Y3Si (R-3m)

Y3Si was modelled from Y3C (R-3m) by replacing C by Si.

The geometry is from r2SCAN (VASP, 520 eV cutoff) under symmetry constraints. Values from PBEsol (VASP), the machine-learned potential PET-OMat-S and SG4 (VASP) follow a separate relaxation.

Computing times, on virtual CPUs of a shared Intel Xeon server
Method | k-points | One run
r2SCAN (VASP) | 12×12×12 | 6 min on 2 CPUs
PBEsol (VASP) | 12×12×12 | 3.2 min on 1 CPU
SG4 (VASP) | 12×12×12 | 3.1 min on 1 CPU
revTPSS (VASP) | 12×12×12 | 4.6 min on 4 CPUs
PET-OMat-S | n/a | under 1 s on 1 CPU
One run is the wall time to compute the 4-atom cell from scratch, at fixed geometry with those k-points, plus any analysis of its bands, orbitals and charges, which differs between methods.

A machine-learned potential finds that this structure, once disturbed, distorts and gains at least 178 meV per atom. The Fermi velocity is from interpolated bands, which at times puts it 10 to 20% too low. SG4 is a GGA for solids, built on the semiclassical atom's expansion to fourth order. The density of states is a broadened average over interpolated bands, and can be 20% or more from the value at the Fermi level itself.

The crystal is trigonal, R-3m (No. 166, hexagonal axes), with a = 3.781 Å, c = 29.497 Å. Its sites are Si 3b (0, 0, 1/2); Y 3a (0, 0, 0), 6c (0, 0, 0.2282).

Property | r2SCAN | PBEsol | PET-OMat-S | SG4
Formation energy (eV/atom) | −0.176 | −0.178 | −0.170 | −0.195
Volume per atom (Å³) | 30.44 | 27.71 | 29.26 | 27.97
Density of states at E_F (states/eV per atom) | 1.71 | 1.45 | n/a | 1.49
Mean Fermi velocity (10⁵ m/s) | 2.2 | 2.5 | n/a | 2.4

It has no band gap in r2SCAN, and the states at the Fermi level are mainly Y d.

At 0 K, PET-OMat-S finds it unstable against strain.